WNiGa (Cmmm)

This crystal was modelled from WNiAl (Cmmm; itself made from TiAl2 by substitution) by replacing Al by Ga.

Method
r2SCAN: meta-GGA DFT (VASP), gave the structure
SevenNet-l3i5: machine-learned potential, relaxed for itself
LDA: all-electron DFT (FLEUR), at the r2SCAN geometry

Computing times, on virtual CPUs of a shared Intel Xeon server
Method | k-points | One run
r2SCAN (VASP) | 9×9×9 | not given
LDA (FLEUR) | 9×9×9 | 8.6 min on 2 CPUs
SevenNet-l3i5 | n/a | under 1 s on 1 CPU
One run is the wall time to compute the 6-atom cell from scratch, at fixed geometry with those k-points, plus any analysis of its bands, orbitals and charges, which differs between methods.

The properties listed below are for a state with no moment on Ni. The density of states is a broadened average over interpolated bands, and can be 20% or more from the value at the Fermi level itself. A review of the runs doubts the density of states, as the average over energy may be far from the value at the Fermi level itself, and can even change the other way.

Properties
Formation energy (eV/atom): r2SCAN gives 0.027, SevenNet-l3i5 gives −0.021
Volume per atom (Å³): r2SCAN gives 13.53, SevenNet-l3i5 gives 13.75
Bulk modulus (GPa): SevenNet-l3i5 gives 202
Density of states at E_F (states/eV per atom): r2SCAN gives 0.55, LDA gives 0.62

It has no band gap in r2SCAN, and the states at the Fermi level are mainly Ni d and W d.

Stability
At 0 K, SevenNet-l3i5 finds it unstable, with imaginary vibration in a supercell of 48 atoms (down to 28i cm⁻¹). In r2SCAN it is unstable against its elements.

Structure
{"space_group": "Cmmm (No. 65)", "abc_angstrom": [3.984, 10.366, 3.932], "angles": [90, 90, 90], "sites": [["Ga", "4j", 0, 0.3563, 0.5], ["Ni", "2b", 0, 0.5, 0], ["Ni", "2d", 0, 0, 0.5], ["W", "4i", 0, 0.1675, 0]]}